Relaxed structures: La3Ta2N3O4

In La3Ta2N3O4, every La atom was replaced by Al, Sc or Bi. Each began in the structure of La3Ta2N3O4, and the atoms and the lattice relaxed within its symmetry.

Al3Ta2N3O4 (I-4m2), unstable to distortion according to a learned potential, relaxed in PBEsol:
{"group": "I-4m2", "cell": {"a": 4.004, "c": 17.564}, "sites": [["Al", "2b", 0, 0, 0.5], ["Al", "4e", 0, 0, 0.3242], ["N", "2a", 0, 0, 0], ["N", "4f", 0, 0.5, 0.6272], ["O", "4e", 0, 0, 0.2283], ["O", "4f", 0, 0.5, 0.1323], ["Ta", "4e", 0, 0, 0.1147]]}

Sc3Ta2N3O4 (I-4m2), unstable to distortion according to a learned potential, relaxed in PBEsol:
{"group": "I-4m2", "cell": {"a": 3.937, "c": 18.954}, "sites": [["N", "2b", 0, 0, 0.5], ["N", "4f", 0, 0.5, 0.1157], ["O", "4e", 0, 0, 0.2828], ["O", "4f", 0, 0.5, 0.624], ["Sc", "2a", 0, 0, 0], ["Sc", "4e", 0, 0, 0.183], ["Ta", "4e", 0, 0, 0.3948]]}

Bi3Ta2N3O4 (I-4m2), unstable to distortion according to a learned potential, relaxed in PBEsol:
{"group": "I-4m2", "cell": {"a": 3.787, "c": 22.717}, "sites": [["Bi", "2b", 0, 0, 0.5], ["Bi", "4e", 0, 0, 0.3097], ["N", "2a", 0, 0, 0], ["N", "4f", 0, 0.5, 0.6183], ["O", "4e", 0, 0, 0.209], ["O", "4f", 0, 0.5, 0.1179], ["Ta", "4e", 0, 0, 0.0903]]}
